Relaxed structures: Ge2Si

In Ge2Si, every Ge atom was replaced by C, Sn or Pb. Each began in the structure of Ge2Si, and the atoms and the lattice relaxed within its symmetry.

Ge2Si (Imm2), relaxed in PBE (VASP):
{"group": "Imm2", "cell": {"a": 3.994, "b": 11.981, "c": 5.648}, "sites": [["Ge", "2a", 0, 0, 0.9914], ["Ge", "2b", 0, 0.5, 0.75], ["Ge", "4d", 0, 0.3303, 0.0043], ["Si", "4d", 0, 0.1672, 0.7499]]}

Ge2Si (Imm2), relaxed in PBEsol (CP2K):
{"group": "Imm2", "cell": {"a": 3.995, "b": 11.983, "c": 5.649}, "sites": [["Ge", "2a", 0, 0, 0.9913], ["Ge", "2b", 0, 0.5, 0.75], ["Ge", "4d", 0, 0.3302, 0.0044], ["Si", "4d", 0, 0.1672, 0.7499]]}

C2Si (Imm2), relaxed in r2SCAN (VASP):
{"group": "Imm2", "cell": {"a": 2.901, "b": 8.724, "c": 4.152}, "sites": [["C", "2a", 0, 0, 0.7614], ["C", "2b", 0, 0.5, 0.0434], ["C", "4d", 0, 0.1491, 0.9737], ["Si", "4d", 0, 0.336, 0.7488]]}

C2Si (Imm2), relaxed in PBE (VASP):
{"group": "Imm2", "cell": {"a": 2.909, "b": 8.761, "c": 4.172}, "sites": [["C", "2a", 0, 0, 0.7613], ["C", "2b", 0, 0.5, 0.0456], ["C", "4d", 0, 0.1482, 0.9723], ["Si", "4d", 0, 0.336, 0.7492]]}

C2Si (Imm2), relaxed in PBEsol (CP2K):
{"group": "Imm2", "cell": {"a": 2.895, "b": 8.739, "c": 4.162}, "sites": [["C", "2a", 0, 0, 0.0466], ["C", "2b", 0, 0.5, 0.7605], ["C", "4d", 0, 0.352, 0.9719], ["Si", "4d", 0, 0.1639, 0.7496]]}

Sn2Si (Imm2), relaxed in r2SCAN (VASP):
{"group": "Imm2", "cell": {"a": 4.371, "b": 13.122, "c": 6.201}, "sites": [["Si", "4d", 0, 0.1687, 0.7498], ["Sn", "2a", 0, 0, 0.9716], ["Sn", "2b", 0, 0.5, 0.7515], ["Sn", "4d", 0, 0.3234, 0.0137]]}

Sn2Si (Imm2), relaxed in PBE (VASP):
{"group": "Imm2", "cell": {"a": 4.415, "b": 13.258, "c": 6.268}, "sites": [["Si", "4d", 0, 0.1687, 0.7498], ["Sn", "2a", 0, 0, 0.9708], ["Sn", "2b", 0, 0.5, 0.7516], ["Sn", "4d", 0, 0.3232, 0.014]]}

Sn2Si (Imm2), relaxed in PBEsol (CP2K):
{"group": "Imm2", "cell": {"a": 4.417, "b": 13.262, "c": 6.268}, "sites": [["Si", "4d", 0, 0.3313, 0.7497], ["Sn", "2a", 0, 0, 0.7515], ["Sn", "2b", 0, 0.5, 0.9712], ["Sn", "4d", 0, 0.1769, 0.0139]]}

Pb2Si (Imm2), relaxed in PBEsol (CP2K):
{"group": "Imm2", "cell": {"a": 4.509, "b": 13.716, "c": 6.575}, "sites": [["Pb", "2a", 0, 0, 0.2425], ["Pb", "2b", 0, 0.5, 0.0384], ["Pb", "4d", 0, 0.1803, 0.984], ["Si", "4d", 0, 0.3312, 0.2505]]}
